Magnetic moments of Pr7Co2Ga3 (Cm)

The starting structure is that of Mg3Ho7Rh2 (Cm), with Ho replaced by Pr, Rh replaced by Co, and Mg replaced by Ga.

VASP relaxed the atoms and the lattice in PBE, with PBE PAW potentials (Co, Ga_d, Pr_3), a 520 eV cutoff, Gaussian smearing of 0.1 eV and 4×4×4 k-points along the computed cell's own vectors. The spins are collinear and spin–orbit coupling is left out, so no moment has an orbital part. An atom's moment is the part within a sphere round it, so the atoms' moments needn't add up to the cell's.

Computing times, on virtual CPUs of a shared server
Method | k-points | Work | Runs | Total CPU time
PBE (VASP) | 4×4×4 | 1 cell of 24 atoms, relaxed | 6 | 20 h
A total includes any relaxation, mostly from another method's geometry, and further runs for band edges, spin states, other properties or references, whose cells and meshes can differ.

The 4f electrons of Pr are frozen in the core, as in Pr³⁺, so no computed moment includes theirs. By Hund's rules the free ion has 3.2 μB, from spin and orbit together, and a crystal's field can lower that. The PBE formation energy is against the pure elements, each relaxed by the same method, and has no fitted corrections. In a test on known compounds, such values lay typically 0.05 eV per atom from measured enthalpies, and over 0.18 in one case of ten. It doesn't show whether the crystal is stable against other compounds.

The crystal is monoclinic, Cm (No. 8), with a = 16.508 Å, b = 9.698 Å, c = 9.533 Å, β = 125.0°. These and the sites are of the conventional cell, and the computed one has 24 atoms.

Element | Site | Position | Spin moment in PBE, without the 4f electrons of Pr (μB)
Co | 2a | 0.8445, 0, 0.1141 | 0.00
Co | 4b | 0.1424, 0.2719, 0.1499 | 0.00
Co | 2a | 0.8654, 0, 0.5849 | 0.00
Ga | 2a | 0.4204, 0, 0.5688 | 0.00
Ga | 4b | 0.0809, 0.3414, 0.5802 | 0.00
Ga | 2a | 0.4380, 0, 0.2946 | 0.00
Ga | 4b | 0.2483, 0.2304, 0.9352 | 0.00
Pr | 2a | 0.6473, 0, 0.3429 | 0.00
Pr | 4b | 0.3508, 0.3025, 0.3411 | 0.00
Pr | 2a | 0.6395, 0, 0.9450 | 0.00
Pr | 2a | 0.3961, 0, 0.9431 | 0.00
Pr | 4b | 0.2498, 0.1876, 0.5603 | 0.00
Pr | 2a | 0.0977, 0, 0.6326 | 0.00
Pr | 2a | 0.8006, 0, 0.7983 | 0.00
Pr | 4b | 0.4963, 0.3077, 0.1906 | 0.00
Pr | 2a | 0.2065, 0, 0.1526 | 0.00
Pr | 4b | 0.0035, 0.1995, 0.8043 | 0.00

Property | Method and value
Net spin moment of the 24-atom cell, without the 4f electrons of Pr | PBE gives 0.00 μB
Formation energy | PBE gives −0.260 eV/atom
Volume | PBE gives 26.04 Å³ per atom

In PBE the state given has no atom with a moment of 0.1 μB or more, and no gap or one of under 0.1 eV. Its spins started with sizes of 2.5 μB on Co. The crystal was first relaxed from a start with parallel spins, and two other patterns of signs were then tried at that geometry. Both ended with much the same moments as the first. An order that wasn't tried may lie lower. The relaxation kept the symmetry of the atoms and their starting spins. Any distortions of under 0.02 Å were then averaged out.